Relaxed structures: HfTiSi4

Biaxial strain was applied to HfTiSi4 in the (010) plane. Positive strain is tensile. Indices refer to the conventional cell of the ordered crystal (Amm2). The atoms and the rest of the lattice relaxed, so that the only stress is the imposed one.

HfTiSi4 (Amm2), -0.5% biaxial strain in the (010) plane, relaxed in PBE (VASP):
{"group": "Amm2", "cell": {"a": 3.6, "b": 3.625, "c": 14.048}, "sites": [["Hf", "2b", 0.5, 0, 0.8943], ["Si", "2a", 0, 0, 0.4508], ["Si", "2a", 0, 0, 0.7438], ["Si", "2b", 0.5, 0, 0.2443], ["Si", "2b", 0.5, 0, 0.5642], ["Ti", "2a", 0, 0, 0.1027]]}

HfTiSi4 (Amm2), -1% biaxial strain in the (010) plane, relaxed in PBE (VASP):
{"group": "Amm2", "cell": {"a": 3.582, "b": 3.638, "c": 13.977}, "sites": [["Hf", "2b", 0.5, 0, 0.8946], ["Si", "2a", 0, 0, 0.4503], ["Si", "2a", 0, 0, 0.7436], ["Si", "2b", 0.5, 0, 0.2444], ["Si", "2b", 0.5, 0, 0.5647], ["Ti", "2a", 0, 0, 0.1024]]}

HfTiSi4 (Amm2), -1.5% biaxial strain in the (010) plane, relaxed in PBE (VASP):
{"group": "Amm2", "cell": {"a": 3.564, "b": 3.652, "c": 13.907}, "sites": [["Hf", "2b", 0.5, 0, 0.8949], ["Si", "2a", 0, 0, 0.4499], ["Si", "2a", 0, 0, 0.7433], ["Si", "2b", 0.5, 0, 0.2446], ["Si", "2b", 0.5, 0, 0.5652], ["Ti", "2a", 0, 0, 0.1021]]}

HfTiSi4 (Amm2), -1.5% biaxial strain in the (010) plane, other dimensions held, relaxed in PBE (VASP):
{"group": "Amm2", "cell": {"a": 3.564, "b": 3.612, "c": 13.907}, "sites": [["Hf", "2b", 0.5, 0, 0.8947], ["Si", "2a", 0, 0, 0.4503], ["Si", "2a", 0, 0, 0.7435], ["Si", "2b", 0.5, 0, 0.2443], ["Si", "2b", 0.5, 0, 0.5651], ["Ti", "2a", 0, 0, 0.1021]]}
